Relaxed structures: GaS

In GaS, one Ga atom in 14 was replaced by Co, Cu or Te. All runs used one cell of 28 atoms, in which the atoms and the lattice relaxed.

Co substituting for Ga in GaS (R-3m), 1 in 14, spin-polarized, relaxed in r2SCAN+D3(BJ):
{"group": "R3", "cell": {"a": 9.529, "c": 22.903}, "sites": [["Co", "3a", 0, 0, 0.9162], ["Ga", "3a", 0, 0, 0.8094], ["Ga", "9b", 0.0445, 0.8114, 0.5767], ["Ga", "9b", 0.0449, 0.8128, 0.471], ["Ga", "9b", 0.1437, 0.4328, 0.9097], ["Ga", "9b", 0.144, 0.4348, 0.804], ["S", "3a", 0, 0, 0.0879], ["S", "3a", 0, 0, 0.6253], ["S", "9b", 0.0452, 0.8072, 0.2895], ["S", "9b", 0.0471, 0.8113, 0.763], ["S", "9b", 0.1417, 0.4282, 0.0899], ["S", "9b", 0.1428, 0.4284, 0.6167]]}

Co substituting for Ga in GaS (R-3m), 1 in 14, spin-polarized, relaxed in rVV10:
{"group": "R3", "cell": {"a": 9.707, "c": 22.92}, "sites": [["Co", "3a", 0, 0, 0.0821], ["Ga", "3a", 0, 0, 0.1889], ["Ga", "9b", 0.0441, 0.2335, 0.8637], ["Ga", "9b", 0.0456, 0.2352, 0.7562], ["Ga", "9b", 0.1445, 0.7121, 0.0894], ["Ga", "9b", 0.1453, 0.7122, 0.1969], ["S", "3a", 0, 0, 0.3735], ["S", "3a", 0, 0, 0.9132], ["S", "9b", 0.0472, 0.235, 0.0483], ["S", "9b", 0.0473, 0.2388, 0.5784], ["S", "9b", 0.1411, 0.7129, 0.3756], ["S", "9b", 0.1459, 0.7134, 0.9056]]}

Co substituting for Ga in GaS (R-3m), 1 in 14, spin-polarized, relaxed in r2SCAN+rVV10:
{"group": "R3", "cell": {"a": 9.532, "c": 22.922}, "sites": [["Co", "3a", 0, 0, 0.9162], ["Ga", "3a", 0, 0, 0.8095], ["Ga", "9b", 0.0445, 0.8113, 0.5767], ["Ga", "9b", 0.0449, 0.8128, 0.471], ["Ga", "9b", 0.1438, 0.4328, 0.9097], ["Ga", "9b", 0.144, 0.4348, 0.804], ["S", "3a", 0, 0, 0.0878], ["S", "3a", 0, 0, 0.6254], ["S", "9b", 0.0451, 0.8072, 0.2896], ["S", "9b", 0.0471, 0.8113, 0.7629], ["S", "9b", 0.1417, 0.4282, 0.0898], ["S", "9b", 0.1428, 0.4283, 0.6168]]}

Co substituting for Ga in GaS (R-3m), 1 in 14, spin-polarized, relaxed in HSE06+D3(BJ):
{"group": "R3", "cell": {"a": 9.488, "c": 22.483}, "sites": [["Co", "3a", 0, 0, 0.0814], ["Ga", "3a", 0, 0, 0.1935], ["Ga", "9b", 0.0419, 0.2317, 0.8638], ["Ga", "9b", 0.0434, 0.2335, 0.756], ["Ga", "9b", 0.1447, 0.7108, 0.089], ["Ga", "9b", 0.1463, 0.7115, 0.1968], ["S", "3a", 0, 0, 0.373], ["S", "3a", 0, 0, 0.914], ["S", "9b", 0.0466, 0.2382, 0.5788], ["S", "9b", 0.0489, 0.2427, 0.047], ["S", "9b", 0.14, 0.7109, 0.3754], ["S", "9b", 0.1439, 0.7141, 0.9059]]}

Cu substituting for Ga in GaS (R-3m), 1 in 14, relaxed in r2SCAN+D3(BJ):
{"group": "R3", "cell": {"a": 9.561, "c": 22.719}, "sites": [["Cu", "3a", 0, 0, 0.9192], ["Ga", "3a", 0, 0, 0.8111], ["Ga", "9b", 0.0432, 0.8124, 0.5772], ["Ga", "9b", 0.0438, 0.8144, 0.4708], ["Ga", "9b", 0.1434, 0.4352, 0.9099], ["Ga", "9b", 0.1444, 0.4378, 0.8036], ["S", "3a", 0, 0, 0.0856], ["S", "3a", 0, 0, 0.6267], ["S", "9b", 0.0428, 0.8054, 0.2899], ["S", "9b", 0.0468, 0.8123, 0.7653], ["S", "9b", 0.1402, 0.425, 0.6138], ["S", "9b", 0.1413, 0.4281, 0.0887]]}

Cu substituting for Ga in GaS (R-3m), 1 in 14, relaxed in rVV10:
{"group": "R3", "cell": {"a": 9.75, "c": 22.75}, "sites": [["Cu", "3a", 0, 0, 0.9201], ["Ga", "3a", 0, 0, 0.8097], ["Ga", "9b", 0.0447, 0.8135, 0.4698], ["Ga", "9b", 0.0451, 0.8121, 0.578], ["Ga", "9b", 0.1422, 0.433, 0.9111], ["Ga", "9b", 0.1438, 0.4359, 0.8029], ["S", "3a", 0, 0, 0.0852], ["S", "3a", 0, 0, 0.6272], ["S", "9b", 0.0433, 0.8057, 0.2912], ["S", "9b", 0.047, 0.8125, 0.7623], ["S", "9b", 0.141, 0.4259, 0.6166], ["S", "9b", 0.1417, 0.4279, 0.0874]]}

Cu substituting for Ga in GaS (R-3m), 1 in 14, relaxed in r2SCAN+rVV10:
{"group": "R3", "cell": {"a": 9.564, "c": 22.739}, "sites": [["Cu", "3a", 0, 0, 0.0807], ["Ga", "3a", 0, 0, 0.1887], ["Ga", "9b", 0.0399, 0.2288, 0.8631], ["Ga", "9b", 0.0414, 0.2314, 0.7568], ["Ga", "9b", 0.1457, 0.7098, 0.0895], ["Ga", "9b", 0.1477, 0.7104, 0.1959], ["S", "3a", 0, 0, 0.3732], ["S", "3a", 0, 0, 0.9145], ["S", "9b", 0.0465, 0.2386, 0.578], ["S", "9b", 0.0485, 0.2417, 0.0528], ["S", "9b", 0.1387, 0.7094, 0.3767], ["S", "9b", 0.1456, 0.7135, 0.9015]]}

Cu substituting for Ga in GaS (R-3m), 1 in 14, relaxed in HSE06+D3(BJ):
{"group": "R3", "cell": {"a": 9.517, "c": 22.286}, "sites": [["Cu", "3a", 0, 0, 0.5073], ["Ga", "3a", 0, 0, 0.6206], ["Ga", "9b", 0.0379, 0.2269, 0.2926], ["Ga", "9b", 0.0405, 0.2304, 0.1842], ["Ga", "9b", 0.1461, 0.7089, 0.5169], ["Ga", "9b", 0.149, 0.7098, 0.6253], ["S", "3a", 0, 0, 0.3456], ["S", "3a", 0, 0, 0.7992], ["S", "9b", 0.0461, 0.2386, 0.0088], ["S", "9b", 0.0491, 0.2435, 0.48], ["S", "9b", 0.138, 0.7087, 0.8033], ["S", "9b", 0.1447, 0.7138, 0.3311]]}

Te substituting for Ga in GaS (R-3m), 1 in 14, spin-polarized, relaxed in r2SCAN+D3(BJ):
{"group": "R3", "cell": {"a": 9.673, "c": 23.096}, "sites": [["Ga", "3a", 0, 0, 0.6574], ["Ga", "9b", 0.0432, 0.8099, 0.4329], ["Ga", "9b", 0.0473, 0.8113, 0.3279], ["Ga", "9b", 0.1367, 0.4371, 0.7657], ["Ga", "9b", 0.1399, 0.4311, 0.6607], ["S", "3a", 0, 0, 0.4772], ["S", "3a", 0, 0, 0.948], ["S", "9b", 0.0328, 0.8008, 0.1434], ["S", "9b", 0.0489, 0.809, 0.6173], ["S", "9b", 0.1021, 0.3762, 0.4847], ["S", "9b", 0.1446, 0.4306, 0.9484], ["Te", "3a", 0, 0, 0.7744]]}

Te substituting for Ga in GaS (R-3m), 1 in 14, spin-polarized, relaxed in rVV10:
{"group": "R3", "cell": {"a": 9.862, "c": 23.124}, "sites": [["Ga", "3a", 0, 0, 0.6296], ["Ga", "9b", 0.0344, 0.2305, 0.1856], ["Ga", "9b", 0.043, 0.2363, 0.2924], ["Ga", "9b", 0.1432, 0.7108, 0.5187], ["Ga", "9b", 0.1443, 0.7146, 0.6254], ["S", "3a", 0, 0, 0.3389], ["S", "3a", 0, 0, 0.8074], ["S", "9b", 0.0449, 0.4369, 0.1323], ["S", "9b", 0.0478, 0.2364, 0.0053], ["S", "9b", 0.1349, 0.7008, 0.8073], ["S", "9b", 0.1421, 0.7157, 0.3375], ["Te", "3a", 0, 0, 0.5108]]}

Te substituting for Ga in GaS (R-3m), 1 in 14, spin-polarized, relaxed in r2SCAN+rVV10:
{"group": "R3", "cell": {"a": 9.673, "c": 23.122}, "sites": [["Ga", "3a", 0, 0, 0.8001], ["Ga", "9b", 0.0433, 0.8098, 0.5757], ["Ga", "9b", 0.0474, 0.8112, 0.4708], ["Ga", "9b", 0.1366, 0.4369, 0.9086], ["Ga", "9b", 0.1398, 0.431, 0.8036], ["S", "3a", 0, 0, 0.0909], ["S", "3a", 0, 0, 0.62], ["S", "9b", 0.0329, 0.8008, 0.2864], ["S", "9b", 0.049, 0.8089, 0.7599], ["S", "9b", 0.1023, 0.3765, 0.6278], ["S", "9b", 0.1446, 0.4306, 0.0912], ["Te", "3a", 0, 0, 0.9169]]}
